Monoclinic Ba3In2As4 from first principles

The starting structure is a calculated one from the Alexandria database (agm003339973).

Method
r2SCAN: meta-GGA DFT (VASP), gave the structure
HSE06: hybrid DFT (VASP), relaxed for itself
PBEsol: plane-wave DFT (VASP), relaxed for itself
SevenNet-0: machine-learned potential, relaxed for itself

Computing times, on virtual CPUs of a shared AMD EPYC server
Method | k-points | One run
r2SCAN (VASP) | 7×7×7 | not given
r2SCAN (GPAW) | 7×7×7 | 14 min on 8 CPUs
PBEsol (VASP) | 7×7×7 | not given
HSE06 (VASP) | 3×3×3 | not given
SevenNet-0 | n/a | under 1 s on 1 CPU
One run is the wall time to compute the 9-atom cell from scratch, at fixed geometry with those k-points, plus any analysis of its bands, orbitals and charges, which differs between methods. Semilocal runs correct the energies, forces and stresses of HSE06 (VASP) for a coarse k-mesh, and a single run's time leaves them out.

The HSE06 k-mesh is coarse, which can put its gap about 0.1 eV off. The density of states is a broadened average over interpolated bands, and can be 20% or more from the value at the Fermi level itself.

Properties
Property | r2SCAN | HSE06 | PBEsol | SevenNet-0
Band gap (eV) | 0.27 | 0.64 | 0.00 | n/a
Formation energy (eV/atom) | −1.047 | −0.983 | −0.835 | −0.858
Volume per atom (Å³) | 31.95 | 31.82 | 30.35 | 32.34
Bulk modulus (GPa) | n/a | n/a | n/a | 26
Density of states within 0.4 eV of E_F (states/eV per atom) | n/a | n/a | 0.12 | n/a

Stability
At 0 K, SevenNet-0 finds no imaginary vibration in a supercell of 72 atoms.

Structure
data_Ba3In2As4
_symmetry_space_group_name_H-M 'C2/m'
_symmetry_Int_Tables_number 12
_cell_length_a 15.083
_cell_length_b 4.48
_cell_length_c 10.275
_cell_angle_alpha 90
_cell_angle_beta 124.07
_cell_angle_gamma 90
loop_
_atom_site_label
_atom_site_fract_x
_atom_site_fract_y
_atom_site_fract_z
As1 0.1016 0 0.4052
As2 0.6837 0 0.0924
In1 0.3151 0 0.6546
Ba1 0 0 0
Ba2 0.3696 0 0.2582